Relaxed structures: SrPbTi2O6

In SrPbTi2O6, every Sr atom was replaced by Ca or Ba. Each began in the structure of SrPbTi2O6, and the atoms and the lattice relaxed within its symmetry.

BaPbTi2O6 (P4/mmm), held on the lattice of SrPbTi2O6, relaxed in PBE (VASP):
{"group": "P4/mmm", "cell": {"a": 3.954, "c": 7.915}, "sites": [["Ba", "1a", 0, 0, 0], ["O", "1c", 0.5, 0.5, 0], ["O", "1d", 0.5, 0.5, 0.5], ["O", "4i", 0, 0.5, 0.254], ["Pb", "1b", 0, 0, 0.5], ["Ti", "2h", 0.5, 0.5, 0.2536]]}
